Cubic CoCuRh4O8 from first principles

CoCuRh4O8 was derived from CuRh2O4 (Fd-3m) by replacing 50% of the Cu by Co in an ordered pattern.

Method
The geometry is from PBEsol (Quantum ESPRESSO, 45 Ry cutoff) under symmetry constraints. Values from the machine-learned potential CHGNet 0.3.0 follow a separate relaxation.

Computing times, on virtual CPUs of a shared server
Method | k-points | One run
PBEsol (Quantum ESPRESSO) | 7×7×7 | 2.3 min on 8 CPUs
r2SCAN+rVV10 (VASP) | 7×7×7 | not given
CHGNet 0.3.0 | n/a | under 1 s on 1 CPU
One run is the wall time to compute the 14-atom cell from scratch, at fixed geometry with those k-points, plus any analysis of its bands, orbitals and charges, which differs between methods.

PBEsol often misses the gap of magnetic compounds like this one. The spins were started parallel, and another order may lie lower.

Properties
Formation energy (eV/atom): PBEsol gives −0.736
Spin moment per atom (μB): PBEsol gives 0.26
Volume per atom (Å³): PBEsol gives 10.80, CHGNet 0.3.0 gives 11.45
Bulk modulus (GPa): CHGNet 0.3.0 gives 120

It has no band gap in PBEsol.

Stability
At 0 K, CHGNet 0.3.0 finds no imaginary vibration at the zone centre. Its PBEsol energy of mixing from CuRh2O4 and CoRh2O4 in the Fd-3m structure is −8 meV/atom.

Structure
The crystal is cubic (F-43m). Its primitive cell in POSCAR format:
CoCuRh4O8
1.0
2.9895 4.2278 -2.9895
2.9895 4.2278 2.9895
5.979 0 0
O Co Cu Rh
8 1 1 4
Direct
0.9081 0.364 0.364
0.364 0.364 0.9081
0.8822 0.3533 0.8822
0.364 0.9081 0.364
0.364 0.364 0.364
0.3533 0.8822 0.8822
0.8822 0.8822 0.8822
0.8822 0.8822 0.3533
0.75 0.75 0.75
0.5 0.5 0.5
0.125 0.125 0.125
0.6249 0.125 0.125
0.125 0.6249 0.125
0.125 0.125 0.6249